Relaxed structures from a DFT study of Ge on Hf's site in HfS2 (P-3m1)

They can include metastable forms and reference structures, such as a clean host or a free molecule. Learned potentials proposed many of the starting structures, and made any amorphous part.

A periodic cell (GeHf17S36), relaxed in r2SCAN+rVV10:
54
Lattice="10.8913 0 0 5.4457 9.4321 0 0 0 11.7602" pbc="T T T"
Ge 0.005 0.003 0.009
Hf 5.451 3.143 0.016
Hf 9.089 3.133 0.002
Hf 3.639 6.297 0.014
Hf 12.72 9.43 0.015
S 10.899 2.004 1.395
S 3.635 2.093 1.423
S 7.263 2.099 1.437
S 5.452 5.239 1.433
S 9.072 5.238 1.431
S 12.708 5.229 1.431
S 7.184 8.429 1.391
S 10.887 8.391 1.431
S 14.604 8.429 1.404
S 1.817 1.049 4.447
S 9.076 1.049 4.446
S 5.447 1.053 4.449
S 3.633 4.19 4.449
S 7.259 4.189 4.449
S 10.893 4.188 4.441
S 5.447 7.337 4.447
S 9.074 7.338 4.444
S 12.712 7.338 4.441
Hf 0 0.001 5.88
Hf 3.63 0.002 5.881
Hf 7.264 0 5.879
Hf 1.815 3.142 5.881
Hf 5.446 3.145 5.888
Hf 9.078 3.142 5.88
Hf 3.633 6.289 5.879
Hf 7.259 6.288 5.88
Hf 10.893 6.287 5.873
S 3.628 2.095 7.321
S 7.264 2.094 7.319
S 10.892 2.097 7.315
S 5.445 5.243 7.321
S 9.079 5.241 7.31
S 12.706 5.241 7.311
S 7.262 8.383 7.312
S 10.893 8.381 7.31
S 14.521 8.382 7.313
S 5.46 1.042 10.328
S 3.636 4.203 10.326
S 7.273 4.195 10.329
S 10.896 4.196 10.324
S 9.082 7.336 10.32
S 12.707 7.34 10.335
S 1.744 1.005 10.358
S 9.165 1.002 10.373
S 5.449 7.43 10.37
Hf 3.626 0.002 11.743
Hf 1.82 3.135 11.74
Hf 10.897 6.289 11.746
Hf 7.262 6.302 11.754

A periodic cell (GeHf17S36, charge +2), relaxed in r2SCAN+rVV10:
54
Lattice="10.8913 0 0 5.4457 9.4321 0 0 0 11.7602" pbc="T T T"
Hf 5.481 3.178 0.098
Hf 9.06 9.367 0.12
Hf 7.354 6.378 0.226
Hf 14.554 6.38 0.161
S 10.445 0.576 1.408
S 7.264 2.067 1.408
S 3.547 2.157 1.415
S 12.754 5.184 1.427
S 10.986 8.347 1.434
S 9.171 5.095 1.463
S 5.458 5.281 1.523
S 7.545 8.286 1.628
S 14.362 8.618 1.564
S 1.83 1.081 4.443
S 5.454 1.081 4.435
S 9.086 1.089 4.445
S 3.642 4.223 4.439
S 7.276 4.226 4.442
S 10.906 4.218 4.445
S 5.461 7.369 4.446
S 12.719 7.361 4.446
S 9.097 7.36 4.462
Hf 3.646 0.033 5.884
Hf 7.263 0.03 5.88
Hf 10.906 0.033 5.877
Hf 1.833 3.176 5.882
Hf 5.459 3.179 5.869
Hf 9.085 3.184 5.887
Hf 3.646 6.316 5.88
Hf 7.276 6.318 5.888
Hf 10.907 6.312 5.892
S 3.648 2.131 7.322
S 7.265 2.128 7.311
S 10.906 2.129 7.313
S 5.458 5.268 7.324
S 9.09 5.269 7.331
S 12.725 5.266 7.326
S 7.273 8.417 7.32
S 10.907 8.415 7.323
S 14.532 8.413 7.308
S 8.992 1.07 10.1
S 1.837 1.053 10.298
S 5.355 1.124 10.331
S 3.767 4.373 10.298
S 10.906 4.056 10.403
S 7.243 4.241 10.361
S 9.084 7.31 10.376
S 12.759 7.298 10.352
S 5.487 7.395 10.413
Ge 10.817 0.131 10.977
Hf 7.108 0.017 11.612
Hf 2.07 3.299 11.551
Hf 8.928 3.167 11.675
Hf 10.904 6.261 11.757

A periodic cell (GeHf17S36, charge -2), relaxed in r2SCAN+rVV10:
54
Lattice="10.8913 0 0 5.4457 9.4321 0 0 0 11.7602" pbc="T T T"
Ge 0.005 0.004 0.004
Hf 3.63 0.007 0.005
Hf 1.817 3.119 0.004
Hf 9.109 3.089 0
Hf 10.885 6.278 0.048
S 3.673 2.117 1.444
S 7.249 2.097 1.438
S 10.91 2.153 1.431
S 5.443 5.232 1.434
S 9.055 5.227 1.425
S 12.71 5.246 1.445
S 7.322 8.379 1.42
S 14.49 8.374 1.398
S 10.903 8.372 1.451
S 9.077 1.05 4.447
S 1.815 1.05 4.448
S 10.892 4.188 4.447
S 5.446 7.339 4.446
S 9.075 7.337 4.448
S 12.712 7.339 4.447
S 5.448 1.052 4.453
S 3.632 4.191 4.452
S 7.261 4.189 4.451
Hf 3.63 0.002 5.88
Hf 7.264 0.001 5.881
Hf 10.891 0.001 5.88
Hf 1.814 3.143 5.882
Hf 5.445 3.145 5.889
Hf 9.078 3.143 5.882
Hf 3.634 6.288 5.879
Hf 7.259 6.286 5.878
Hf 10.894 6.287 5.872
S 3.628 2.095 7.315
S 7.262 2.096 7.314
S 10.892 2.095 7.316
S 5.446 5.242 7.315
S 9.078 5.241 7.308
S 12.707 5.24 7.308
S 7.26 8.382 7.311
S 10.892 8.382 7.307
S 14.523 8.382 7.312
S 5.448 1.06 10.308
S 9.027 1.054 10.338
S 3.636 4.187 10.316
S 7.29 4.205 10.332
S 10.901 4.202 10.324
S 5.435 7.279 10.328
S 9.096 7.335 10.322
S 12.67 7.318 10.313
S 1.858 1.06 10.365
Hf 5.464 3.153 11.712
Hf 7.238 6.343 11.756
Hf 14.531 6.317 11.754
Hf 12.722 9.424 11.754

A periodic cell (GeHf17S36, charge -1, atomic moments summing to 0.7 μB), relaxed in r2SCAN+rVV10:
54
Lattice="10.8913 0 0 5.4457 9.4321 0 0 0 11.7602" pbc="T T T"
Ge 0.005 0.003 0.006
Hf 10.886 6.287 0.019
Hf 14.528 6.314 0.002
Hf 12.719 9.428 0
S 3.653 2.108 1.428
S 7.252 2.102 1.426
S 10.899 2.074 1.403
S 5.447 5.236 1.428
S 9.061 5.236 1.425
S 12.709 5.239 1.433
S 7.238 8.412 1.4
S 10.888 8.387 1.436
S 14.552 8.408 1.397
S 1.816 1.048 4.445
S 9.077 1.049 4.443
S 5.448 1.052 4.447
S 3.634 4.192 4.449
S 7.261 4.191 4.448
S 10.893 4.19 4.445
S 5.448 7.339 4.443
S 9.074 7.34 4.444
S 12.712 7.34 4.442
Hf 3.631 0.003 5.878
Hf 7.265 0.002 5.877
Hf 10.891 0.001 5.877
Hf 1.817 3.141 5.879
Hf 5.447 3.144 5.883
Hf 9.077 3.141 5.878
Hf 3.635 6.291 5.876
Hf 7.259 6.29 5.876
Hf 10.893 6.291 5.872
S 3.631 2.095 7.315
S 7.263 2.095 7.313
S 10.892 2.096 7.311
S 5.446 5.242 7.313
S 9.079 5.241 7.304
S 12.707 5.242 7.305
S 7.262 8.385 7.308
S 10.893 8.384 7.307
S 14.522 8.384 7.31
S 5.449 1.051 10.316
S 3.631 4.202 10.316
S 7.276 4.206 10.325
S 10.897 4.204 10.322
S 9.088 7.337 10.32
S 12.688 7.327 10.323
S 5.441 7.368 10.35
S 1.785 1.027 10.358
S 9.099 1.028 10.355
Hf 3.621 0.007 11.748
Hf 1.815 3.125 11.748
Hf 5.449 3.153 11.735
Hf 9.095 3.113 11.751
Hf 7.244 6.326 11.754

A periodic cell (GeHf17S36, charge +1, atomic moments summing to 0.7 μB), relaxed in r2SCAN+rVV10:
54
Lattice="10.8913 0 0 5.4457 9.4321 0 0 0 11.7602" pbc="T T T"
Hf 3.643 6.311 0.018
Hf 5.5 3.135 0.067
Hf 7.31 6.263 0.076
Hf 3.628 0.01 0.257
S 11.255 1.834 0.895
S 7.396 2.094 1.378
S 9.129 5.104 1.366
S 7.142 8.325 1.443
S 3.68 2.213 1.5
S 5.454 5.239 1.458
S 12.679 5.329 1.471
S 14.44 8.324 1.481
S 10.906 8.366 1.499
S 1.821 1.06 4.44
S 9.094 1.061 4.435
S 10.903 4.194 4.436
S 5.456 7.347 4.446
S 9.078 7.346 4.442
S 12.721 7.346 4.434
S 5.456 1.065 4.452
S 3.641 4.203 4.451
S 7.267 4.205 4.459
Hf 0.01 0.008 5.878
Hf 3.637 0.01 5.878
Hf 7.276 0.005 5.874
Hf 1.827 3.153 5.88
Hf 5.45 3.156 5.89
Hf 9.086 3.152 5.883
Hf 3.642 6.302 5.875
Hf 7.264 6.307 5.886
Hf 10.904 6.3 5.868
S 3.631 2.099 7.327
S 7.271 2.097 7.314
S 10.905 2.101 7.318
S 5.451 5.256 7.321
S 9.09 5.256 7.306
S 12.716 5.253 7.304
S 7.27 8.406 7.327
S 10.901 8.394 7.305
S 14.532 8.392 7.308
S 9.079 0.89 10.32
S 3.754 4.216 10.274
S 7.277 4.191 10.272
S 10.958 4.287 10.257
S 5.435 7.206 10.278
S 12.703 7.328 10.305
S 5.309 1.04 10.389
S 9.021 7.463 10.392
S 1.471 1.201 10.831
Hf 9.078 3.122 11.528
Hf 7.2 0.012 11.69
Hf 12.873 3.46 11.718
Hf 10.854 6.338 11.696
Ge 5.182 8.963 11.754

A periodic cell (GeHf17S36), relaxed in r2SCAN+rVV10:
54
Lattice="10.8913 0 0 5.4457 9.4321 0 0 0 11.7602" pbc="T T T"
Hf 7.212 0.008 0.03
Hf 9.068 3.147 0.001
Hf 5.433 3.157 0.031
Hf 7.25 6.314 -0.001
Hf 14.489 6.281 0.035
Ge 16.194 9.365 0.173
S 10.897 2.017 1.387
S 3.602 2.097 1.395
S 7.245 2.114 1.447
S 5.439 5.248 1.443
S 9.046 5.246 1.438
S 12.678 5.222 1.417
S 10.841 8.406 1.419
S 7.172 8.463 1.388
S 14.526 8.41 1.49
S 10.894 4.198 4.446
S 12.711 7.348 4.447
S 9.073 7.35 4.448
S 1.815 1.06 4.451
S 5.451 1.066 4.452
S 9.078 1.061 4.451
S 3.635 4.204 4.451
S 7.262 4.202 4.451
S 5.449 7.349 4.451
Hf 3.632 0.016 5.882
Hf 7.265 0.012 5.885
Hf 10.892 0.011 5.887
Hf 5.449 3.159 5.889
Hf 9.079 3.154 5.884
Hf 12.71 3.153 5.884
Hf 7.26 6.299 5.884
Hf 10.892 6.298 5.877
Hf 14.527 6.3 5.883
S 3.635 2.11 7.319
S 7.265 2.107 7.323
S 10.893 2.109 7.317
S 5.447 5.255 7.326
S 9.079 5.253 7.313
S 12.708 5.253 7.313
S 7.264 8.394 7.315
S 10.893 8.392 7.313
S 14.521 8.393 7.319
S 1.826 1.075 10.271
S 5.481 1.068 10.316
S 3.65 4.249 10.321
S 7.255 4.211 10.333
S 10.856 4.21 10.314
S 9.054 7.331 10.308
S 12.69 7.349 10.345
S 9.168 0.974 10.429
S 5.41 7.489 10.427
Hf 3.572 0.042 11.656
Hf 1.806 3.098 11.657
Hf 10.883 6.305 11.754

A periodic cell (GeHf17S36), relaxed in r2SCAN+rVV10:
54
Lattice="10.8913 0 0 5.4457 9.4321 0 0 0 11.7602" pbc="T T T"
Hf 5.453 3.121 0.019
Hf 7.304 6.236 0.055
Hf 14.478 6.23 0.053
Ge 5.468 9.205 0.424
S 10.874 1.929 1.307
S 3.607 2.088 1.387
S 7.279 2.093 1.391
S 9.09 5.145 1.405
S 12.69 5.157 1.41
S 10.894 8.367 1.393
S 5.445 5.212 1.451
S 7.295 8.365 1.527
S 14.508 8.379 1.514
S 1.81 1.036 4.44
S 5.444 1.036 4.437
S 9.077 1.037 4.442
S 3.628 4.18 4.437
S 7.256 4.179 4.432
S 10.892 4.172 4.431
S 5.445 7.323 4.445
S 9.075 7.324 4.438
S 12.702 7.321 4.432
Hf 1.814 3.128 5.872
Hf 5.444 3.134 5.869
Hf 9.072 3.134 5.869
Hf 3.624 6.276 5.87
Hf 7.262 6.271 5.872
Hf 10.891 6.269 5.866
Hf 5.444 9.419 5.883
Hf 9.071 9.423 5.873
Hf 12.706 9.416 5.87
S 3.631 2.086 7.307
S 7.256 2.082 7.3
S 10.886 2.087 7.305
S 5.44 5.233 7.308
S 9.078 5.228 7.305
S 12.703 5.224 7.303
S 7.262 8.364 7.307
S 10.887 8.366 7.302
S 14.518 8.367 7.307
S 1.854 0.989 10.297
S 5.442 1.05 10.297
S 9.009 1.011 10.262
S 3.669 4.235 10.301
S 7.21 4.241 10.294
S 10.891 4.175 10.264
S 9.062 7.293 10.333
S 12.721 7.294 10.335
S 5.452 7.582 10.53
Hf 1.831 3.048 11.589
Hf 9.06 3.049 11.57
Hf 3.63 0.011 11.687
Hf 7.281 0.018 11.691
Hf 10.894 6.272 11.759

A periodic cell (GeHf35S72), relaxed in r2SCAN+rVV10:
108
Lattice="10.8913 -6.2881 -5.8801 0 12.5762 -5.8801 10.8913 6.2881 5.8801" pbc="T T T"
Ge 10.894 6.289 -11.756
S 10.893 -2.094 -7.316
S 9.08 1.045 -7.311
S 12.709 1.045 -7.312
S 7.266 4.193 -7.312
S 10.894 4.191 -7.311
S 14.522 4.193 -7.312
S 5.447 7.338 -7.312
S 9.079 7.337 -7.311
S 12.71 7.337 -7.31
S 16.342 7.338 -7.31
S 3.635 10.477 -7.315
S 7.262 10.48 -7.312
S 10.894 10.477 -7.312
S 14.527 10.481 -7.309
S 18.154 10.479 -7.311
Hf 9.083 -3.152 -5.882
Hf 7.267 -0.004 -5.881
Hf 10.895 -0.007 -5.882
Hf 5.449 3.144 -5.881
Hf 9.082 3.143 -5.879
Hf 12.706 3.144 -5.879
Hf 3.631 6.293 -5.882
Hf 7.265 6.291 -5.879
Hf 10.894 6.288 -5.879
Hf 14.523 6.29 -5.878
Hf 1.814 9.44 -5.881
Hf 5.443 9.436 -5.882
Hf 9.077 9.43 -5.879
Hf 12.71 9.43 -5.878
Hf 16.345 9.435 -5.88
Hf 19.975 9.441 -5.876
Hf 18.165 12.575 -5.877
S 10.896 -4.287 -4.492
S 14.525 2.09 -4.45
S 1.739 11.576 -4.491
S 20.049 11.574 -4.485
S 9.086 -1.063 -4.445
S 12.704 -1.064 -4.447
S 7.264 2.091 -4.449
S 10.894 2.093 -4.447
S 5.444 5.243 -4.45
S 9.079 5.24 -4.446
S 12.709 5.239 -4.446
S 16.345 5.242 -4.449
S 3.625 8.396 -4.445
S 7.262 8.385 -4.447
S 10.893 8.384 -4.446
S 14.526 8.385 -4.446
S 18.164 8.395 -4.442
S 5.434 11.531 -4.447
S 9.074 11.531 -4.45
S 12.713 11.531 -4.449
S 16.354 11.53 -4.443
S 1.74 1.002 -1.395
S 5.436 1.047 -1.44
S 9.075 1.045 -1.434
S 12.714 1.045 -1.433
S 16.356 1.045 -1.435
S 20.051 1 -1.39
S 3.626 4.181 -1.44
S 7.263 4.191 -1.437
S 10.895 4.192 -1.437
S 14.527 4.191 -1.435
S 18.164 4.18 -1.437
S 5.445 7.333 -1.433
S 9.08 7.337 -1.436
S 12.71 7.336 -1.436
S 16.345 7.333 -1.433
S 7.265 10.486 -1.433
S 10.895 10.483 -1.436
S 14.525 10.486 -1.433
S 9.085 13.64 -1.435
S 12.703 13.638 -1.437
S 10.893 16.864 -1.388
Hf 3.624 0.001 -0.006
Hf 7.259 -0.001 -0.002
Hf 10.894 0 -0.001
Hf 14.53 0 0
Hf 1.815 3.135 -0.008
Hf 5.445 3.141 -0.002
Hf 9.078 3.146 -0.005
Hf 12.711 3.146 -0.004
Hf 16.345 3.14 0
Hf 3.631 6.284 -0.002
Hf 7.266 6.286 -0.004
Hf 10.895 6.288 -0.003
Hf 14.524 6.286 -0.004
Hf 5.449 9.432 -0.002
Hf 9.083 9.433 -0.004
Hf 12.707 9.433 -0.004
Hf 7.267 12.581 0
Hf 10.894 12.583 0
S 3.635 2.098 1.427
S 7.262 2.095 1.427
S 10.894 2.099 1.43
S 14.527 2.095 1.429
S 18.154 2.098 1.432
S 5.447 5.238 1.427
S 9.079 5.239 1.428
S 12.71 5.24 1.428
S 16.342 5.239 1.429
S 7.266 8.383 1.429
S 10.895 8.385 1.428
S 14.523 8.383 1.429
S 9.08 11.531 1.429
S 12.71 11.531 1.428
S 10.896 14.67 1.433

A periodic cell (GeHf35S72, charge +2), relaxed in r2SCAN+rVV10:
108
Lattice="10.8913 -6.2881 -5.8801 0 12.5762 -5.8801 10.8913 6.2881 5.8801" pbc="T T T"
S 10.369 6.883 -10.381
S 9.075 0.987 -7.276
S 12.707 1.006 -7.278
S 7.27 4.162 -7.299
S 10.886 4.169 -7.3
S 14.527 4.177 -7.288
S 5.463 7.32 -7.314
S 9.082 7.32 -7.291
S 12.7 7.317 -7.301
S 16.349 7.325 -7.289
S 3.63 10.471 -7.256
S 7.271 10.451 -7.315
S 10.886 10.456 -7.311
S 14.502 10.466 -7.316
S 18.166 10.46 -7.283
S 10.878 -2.27 -7.185
Hf 10.889 -0.039 -5.856
Hf 5.433 3.15 -5.873
Hf 9.082 3.12 -5.863
Hf 12.694 3.137 -5.877
Hf 16.355 3.164 -5.865
Hf 7.264 6.261 -5.863
Hf 10.887 6.27 -5.851
Hf 14.508 6.279 -5.867
Hf 5.481 9.396 -5.864
Hf 9.082 9.415 -5.854
Hf 12.691 9.409 -5.868
Hf 16.299 9.416 -5.886
Hf 10.861 12.556 -5.88
Hf 14.435 12.558 -5.888
Hf 7.227 0.031 -5.817
Hf 14.573 0.075 -5.817
Hf 18.153 6.279 -5.828
Hf 19.946 9.379 -5.801
Hf 1.898 9.481 -5.693
Hf 3.652 12.474 -5.726
S 12.735 -1.128 -4.464
S 16.3 11.532 -4.462
S 9.064 -1.166 -4.448
S 10.895 2.041 -4.434
S 7.26 2.078 -4.414
S 14.525 2.108 -4.411
S 5.45 5.218 -4.443
S 9.078 5.204 -4.429
S 12.707 5.216 -4.431
S 16.34 5.25 -4.417
S 3.706 8.317 -4.398
S 7.279 8.352 -4.425
S 10.895 8.364 -4.423
S 14.517 8.376 -4.433
S 18.141 8.431 -4.395
S 5.535 11.487 -4.405
S 9.082 11.515 -4.437
S 12.688 11.513 -4.435
S 2.049 11.417 -4.28
S 19.797 11.71 -4.315
S 19.838 1.054 -1.654
S 16.247 1.078 -1.473
S 3.746 4.242 -1.5
S 18.091 4.181 -1.451
S 1.827 1.044 -1.439
S 5.43 1.03 -1.383
S 9.083 1.042 -1.44
S 12.677 1.048 -1.44
S 7.256 4.185 -1.418
S 10.877 4.192 -1.445
S 14.486 4.198 -1.431
S 5.45 7.339 -1.413
S 12.704 7.34 -1.435
S 16.346 7.304 -1.409
S 9.068 7.35 -1.426
S 7.27 10.514 -1.41
S 10.889 10.516 -1.413
S 14.529 10.462 -1.439
S 9.093 13.688 -1.379
S 12.704 13.675 -1.375
S 10.884 16.831 -1.348
Hf 2.078 3.273 -0.166
Hf 17.968 -0.006 -0.092
Hf 19.749 3.153 -0.074
Hf 7.262 -0.03 -0.028
Hf 9.098 3.135 0
Hf 12.663 3.146 0.006
Hf 16.221 3.15 0.035
Hf 7.278 6.292 0.022
Hf 10.883 6.297 -0.011
Hf 14.494 6.296 0.017
Hf 9.091 9.446 0.016
Hf 12.707 9.437 -0.005
Hf 10.932 12.594 0.046
Hf 14.519 12.58 -0.021
Hf 5.546 3.102 0.053
S 3.578 2.128 1.423
S 10.879 2.082 1.447
S 14.473 2.078 1.45
S 18.087 2.066 1.394
S 9.086 5.23 1.435
S 12.685 5.236 1.44
S 7.265 8.392 1.443
S 10.897 8.384 1.434
S 14.513 8.384 1.445
S 7.287 2.067 1.462
S 5.464 5.234 1.454
S 16.306 5.224 1.459
S 9.084 11.534 1.463
S 12.722 11.524 1.452
S 10.876 14.698 1.498
Ge 10.797 6.409 5.087

A periodic cell (GeHf35S72, charge -2), relaxed in r2SCAN+rVV10:
108
Lattice="10.8913 -6.2881 -5.8801 0 12.5762 -5.8801 10.8913 6.2881 5.8801" pbc="T T T"
S 10.894 -2.071 -7.325
S 9.08 1.05 -7.316
S 12.71 1.051 -7.316
S 7.263 4.192 -7.317
S 10.895 4.19 -7.32
S 14.526 4.192 -7.318
S 5.451 7.336 -7.314
S 9.079 7.337 -7.319
S 12.71 7.336 -7.319
S 16.337 7.335 -7.314
S 3.655 10.467 -7.324
S 7.267 10.479 -7.314
S 10.895 10.481 -7.317
S 14.522 10.478 -7.315
S 18.134 10.468 -7.323
Hf 9.098 -3.176 -5.881
Hf 7.275 -0.018 -5.881
Hf 10.894 -0.016 -5.87
Hf 5.449 3.144 -5.881
Hf 9.078 3.137 -5.887
Hf 12.712 3.137 -5.886
Hf 3.623 6.307 -5.88
Hf 7.258 6.29 -5.886
Hf 10.893 6.286 -5.894
Hf 14.53 6.289 -5.885
Hf 5.436 9.441 -5.868
Hf 9.075 9.436 -5.885
Hf 12.714 9.436 -5.885
Hf 16.353 9.441 -5.869
Hf 1.799 9.465 -5.88
S 10.893 -4.109 -4.459
S 7.264 2.105 -4.452
S 10.895 2.109 -4.45
S 14.525 2.104 -4.452
S 5.457 5.236 -4.451
S 9.081 5.24 -4.456
S 12.706 5.241 -4.456
S 16.333 5.236 -4.451
S 10.894 8.38 -4.457
S 1.889 11.486 -4.458
S 9.085 11.525 -4.452
S 12.704 11.525 -4.452
S 19.9 11.487 -4.459
S 9.072 -1.016 -4.443
S 12.717 -1.017 -4.444
S 3.658 8.362 -4.442
S 7.275 8.378 -4.449
S 14.514 8.377 -4.449
S 18.132 8.363 -4.443
S 5.479 11.52 -4.442
S 16.311 11.52 -4.442
S 1.888 1.089 -1.422
S 5.478 1.056 -1.439
S 9.085 1.051 -1.429
S 12.704 1.051 -1.429
S 16.311 1.056 -1.439
S 19.901 1.09 -1.422
S 3.657 4.213 -1.438
S 7.275 4.199 -1.432
S 10.895 4.197 -1.425
S 14.514 4.198 -1.432
S 18.132 4.214 -1.439
S 5.457 7.34 -1.43
S 9.082 7.335 -1.425
S 12.708 7.336 -1.425
S 16.332 7.34 -1.43
S 7.264 10.472 -1.429
S 10.894 10.468 -1.43
S 14.525 10.472 -1.429
S 9.072 13.593 -1.437
S 12.718 13.593 -1.438
S 10.896 16.686 -1.422
Ge 0.003 0.001 0.002
Hf 3.595 0 0
Hf 7.242 0 0
Hf 10.894 0 -0.001
Hf 14.547 0 -0.001
Hf 18.194 0 0
Hf 1.799 3.111 -0.002
Hf 5.437 3.135 -0.012
Hf 9.075 3.14 0.004
Hf 12.714 3.14 0.004
Hf 16.354 3.135 -0.013
Hf 3.623 6.27 -0.001
Hf 7.258 6.287 0.004
Hf 10.895 6.29 0.013
Hf 14.531 6.286 0.004
Hf 5.449 9.432 0
Hf 9.077 9.439 0.005
Hf 12.712 9.439 0.005
Hf 7.275 12.595 0
Hf 10.895 12.592 -0.011
Hf 9.099 15.754 0
S 3.655 2.109 1.442
S 7.268 2.098 1.434
S 10.895 2.095 1.436
S 14.522 2.097 1.433
S 18.134 2.109 1.443
S 5.452 5.241 1.433
S 9.079 5.24 1.437
S 12.71 5.239 1.438
S 16.338 5.241 1.433
S 7.263 8.384 1.437
S 10.895 8.387 1.439
S 14.526 8.384 1.436
S 9.079 11.526 1.435
S 12.71 11.526 1.435
S 10.895 14.647 1.444

A periodic cell (GeHf35S72, charge -1, atomic moments summing to 0.7 μB), relaxed in r2SCAN+rVV10:
108
Lattice="10.8913 -6.2881 -5.8801 0 12.5762 -5.8801 10.8913 6.2881 5.8801" pbc="T T T"
Ge 10.895 6.289 -11.753
S 10.896 -2.085 -7.324
S 9.077 1.046 -7.314
S 12.708 1.044 -7.314
S 7.258 4.191 -7.321
S 10.89 4.19 -7.315
S 14.522 4.195 -7.317
S 5.444 7.339 -7.314
S 9.072 7.337 -7.314
S 12.71 7.339 -7.316
S 16.337 7.343 -7.316
S 3.639 10.478 -7.32
S 7.259 10.484 -7.312
S 10.894 10.481 -7.317
S 14.526 10.479 -7.315
S 18.142 10.472 -7.326
Hf 7.266 -0.009 -5.881
Hf 10.892 -0.016 -5.877
Hf 5.446 3.145 -5.882
Hf 9.071 3.14 -5.885
Hf 12.707 3.139 -5.885
Hf 3.625 6.299 -5.88
Hf 7.254 6.286 -5.884
Hf 10.892 6.289 -5.888
Hf 14.528 6.293 -5.884
Hf 18.156 6.306 -5.88
Hf 5.432 9.441 -5.875
Hf 9.074 9.436 -5.883
Hf 12.712 9.436 -5.883
Hf 16.352 9.441 -5.875
Hf 1.801 9.458 -5.881
Hf 19.978 9.463 -5.879
Hf 14.534 12.573 -5.88
Hf 18.188 12.569 -5.882
S 10.893 -4.207 -4.476
S 10.889 2.099 -4.453
S 14.522 2.095 -4.452
S 9.077 5.241 -4.454
S 12.708 5.241 -4.454
S 7.263 8.381 -4.453
S 10.893 8.385 -4.452
S 1.799 11.537 -4.473
S 9.077 11.53 -4.45
S 19.988 11.538 -4.469
S 9.073 -1.038 -4.446
S 12.71 -1.042 -4.447
S 7.259 2.099 -4.449
S 5.446 5.237 -4.447
S 16.335 5.24 -4.449
S 3.637 8.379 -4.444
S 14.523 8.386 -4.449
S 18.147 8.384 -4.44
S 5.45 11.532 -4.448
S 12.703 11.528 -4.448
S 16.332 11.527 -4.444
S 1.796 1.04 -1.409
S 12.706 1.049 -1.432
S 16.334 1.047 -1.432
S 19.985 1.04 -1.406
S 5.449 1.051 -1.438
S 9.08 1.05 -1.435
S 3.636 4.195 -1.443
S 7.262 4.194 -1.434
S 10.89 4.193 -1.432
S 14.517 4.199 -1.432
S 18.147 4.2 -1.439
S 5.448 7.338 -1.433
S 9.077 7.337 -1.429
S 12.706 7.338 -1.43
S 16.336 7.341 -1.435
S 7.26 10.484 -1.43
S 10.894 10.478 -1.43
S 14.525 10.48 -1.434
S 9.073 13.622 -1.435
S 12.71 13.617 -1.437
S 10.891 16.787 -1.404
Hf 3.597 0.004 -0.003
Hf 7.25 0.006 -0.002
Hf 10.892 0.001 -0.002
Hf 1.803 3.119 -0.005
Hf 5.433 3.139 -0.008
Hf 9.072 3.142 -0.001
Hf 12.709 3.143 0
Hf 16.348 3.141 -0.008
Hf 19.985 3.121 -0.005
Hf 3.627 6.273 -0.003
Hf 7.256 6.287 0.001
Hf 10.892 6.288 0.005
Hf 14.528 6.293 0.001
Hf 5.445 9.434 -0.002
Hf 9.075 9.438 0.002
Hf 12.713 9.438 0.002
Hf 10.892 12.593 -0.006
S 3.641 2.103 1.438
S 7.258 2.101 1.432
S 10.89 2.097 1.433
S 14.523 2.096 1.429
S 18.144 2.099 1.431
S 5.447 5.238 1.433
S 9.074 5.239 1.432
S 12.712 5.241 1.432
S 16.337 5.242 1.432
S 7.259 8.384 1.433
S 10.894 8.388 1.431
S 14.526 8.388 1.438
S 9.075 11.533 1.431
S 12.706 11.531 1.432
S 10.888 14.666 1.438
